Relaxed structures: BaPbHf2O6

In BaPbHf2O6, a fraction x of the Pb atoms was replaced by Sn. Every composition used one cell of 20 atoms with 2 of these sites, and the atoms and the lattice relaxed.

BaPbHf2O6 (Amm2), relaxed in PBE (VASP) (doubtful):
{"group": "Amm2", "cell": {"a": 8.352, "b": 5.899, "c": 5.953}, "sites": [["Ba", "2b", 0.5, 0, 0.0179], ["Hf", "4c", 0.249, 0, 0.5165], ["O", "2a", 0, 0, 0.5485], ["O", "2b", 0.5, 0, 0.525], ["O", "8f", 0.2502, 0.2433, 0.7829], ["Pb", "2a", 0, 0, 0.9577]]}

BaSnHf2O6 (Amm2), relaxed in PBE (VASP):
{"group": "Amm2", "cell": {"a": 8.332, "b": 5.894, "c": 5.984}, "sites": [["Ba", "2b", 0.5, 0, 0.0162], ["Hf", "4c", 0.2495, 0, 0.5138], ["O", "2a", 0, 0, 0.5618], ["O", "2b", 0.5, 0, 0.5259], ["O", "8f", 0.2499, 0.2397, 0.7884], ["Sn", "2a", 0, 0, 0.9291]]}
